Hf3ZrIr4Ni4 (Cm)

Hf3ZrIr4Ni4 was derived from HfIrCu (Cmcm) by replacing Cu by Ni, then replacing 25% of the Hf by Zr in an ordered pattern.

How was it computed?
Our DFT code relaxed the cell in r2SCAN, with our DFT code's soft PAW datasets, plane waves to 500 eV, Gaussian smearing of 0.1 eV. A copy was also relaxed with the hybrid HSE06 (our DFT code) and the machine-learned potential PET-OMat-S.

Computing times, on virtual CPUs of a shared AMD EPYC server
Method | k-points | One run
r2SCAN (our DFT code) | 7×5×5 | 3.2 min on 1 CPU
r2SCAN-L (VASP) | 7×5×5 | not given
r2SCAN+rVV10 (our DFT code) | 7×5×5 | 2.1 min on 1 CPU
HSE06 (our DFT code) | 7×5×5 | 2.2 min on 8 CPUs
PET-OMat-S | n/a | under 1 s on 1 CPU
One run is the wall time to compute the 12-atom cell from scratch, at fixed geometry with those k-points, plus any analysis of its bands, orbitals and charges, which differs between methods.

The properties listed below are for a state with no moment on Ni. HSE06 tends to make a metal's bands too wide and its moments too large, so a GGA is often nearer to measurement. The density of states is a broadened average over interpolated bands, and can be 20% or more from the value at the Fermi level itself.

Where are the atoms?
The crystal is monoclinic (Cm). Its primitive cell in extended XYZ format, in Å:
12
Lattice="2.091 -4.4925 0 4.1822 0.0001 4.9986 -4.1822 -0.0001 4.9986" pbc="T T T"
Ni 4.183 -0.009 4.997
Ni 2.09 -4.484 4.994
Ni 0.001 -0.009 2.501
Ni 2.09 -4.484 7.502
Zr -2.095 -1.923 6.248
Hf 2.095 -1.931 6.248
Hf 4.183 -2.565 3.747
Hf 0 -2.565 3.751
Ir 0.003 -3.658 6.248
Ir 4.179 -3.67 6.248
Ir 2.091 -0.829 3.759
Ir -2.091 -0.829 3.739

What does the calculation predict?
Method | Formation energy (eV/atom) | Volume per atom (Å³) | Bulk modulus (GPa) | Density of states within 0.4 eV of E_F (states/eV per atom)
r2SCAN | −0.694 | 15.65 | n/a | 0.69
HSE06 | −0.701 | 15.62 | n/a | 0.52
PET-OMat-S | −0.676 | 15.88 | 196 | n/a

It has no band gap in r2SCAN. It has none in HSE06 either.

What is known of its stability?
At 0 K, PET-OMat-S finds no imaginary vibration in a supercell of 24 atoms.